Computed properties of Hf4C3N (P4/mmm)

The starting structure is that of HfC (Fm-3m), with 1/4 of the C replaced by N in one ordered arrangement.

Method
We optimised the atoms and lattice with plane-wave r2SCAN in our DFT code, keeping the symmetry. For comparison we relaxed it with PBEsol (our DFT code) and the machine-learned potential PET-MAD-S 1.6.

Computing times, on virtual CPUs of a shared AMD EPYC server
Method | k-points | One run
r2SCAN (our DFT code) | 11×11×4 | 49 s on 1 CPU
PBEsol (our DFT code) | 11×11×4 | 32 s on 1 CPU
rSCAN (GPAW) | 11×11×4 | not given
MS0 (VASP) | 11×11×4 | not given
HSE06 (our DFT code) | 9×9×3 | 42 s on 4 CPUs
HSE12 (our DFT code) | 9×9×3 | 41 s on 4 CPUs
PET-MAD-S 1.6 | n/a | under 1 s on 1 CPU
One run is the wall time to compute the 8-atom cell from scratch, at fixed geometry with those k-points, plus any analysis of its bands, orbitals and charges, which differs between methods.

The formation energy's elemental references include diamond-cubic C. The resistivity is only the part that phonons cause in a perfect, ordered crystal, by the Boltzmann equation with harmonic phonons and no thermal expansion. In tests, half of 74 compounds measured 1.1 to 2 times r2SCAN's value, or 1.2 to 2.1 times PBEsol's, in part from their defects. A quarter measured more, carbides often several times as much, and a few about a third less than was computed. Spin-orbit coupling is left out, and can matter with Hf: in tests with Ta, W, Re, Ir and Pt, leaving it out put the resistivity 4 to 36% low. The mean over directions is the inverse of the mean conductivity, and is near a polycrystal's value.

Structure
The crystal is tetragonal, P4/mmm (No. 123), with a = 3.259 Å, c = 9.245 Å. Its sites are C 2h (1/2, 1/2, 0.246), 1b (0, 0, 1/2); N 1a (0, 0, 0); Hf 2g (0, 0, 0.253), 1c (1/2, 1/2, 0), 1d (1/2, 1/2, 1/2).

Stability
At 0 K, r2SCAN finds no imaginary vibration in a supercell of 256 atoms.

Properties
Method | Formation energy (eV/atom) | Volume per atom (Å³) | Resistivity from phonons at 300 K (mean over directions), in μΩ cm | Bulk modulus (GPa)
r2SCAN | −1.380 | 12.28 | 14.2 | n/a
PBEsol | −1.266 | 12.04 | 14.4 | 258
PET-MAD-S 1.6 | −1.370 | 12.28 | n/a | 222

It has no band gap in r2SCAN, and the states at the Fermi level are mainly Hf d and C p. It has none in HSE06 or HSE12 either.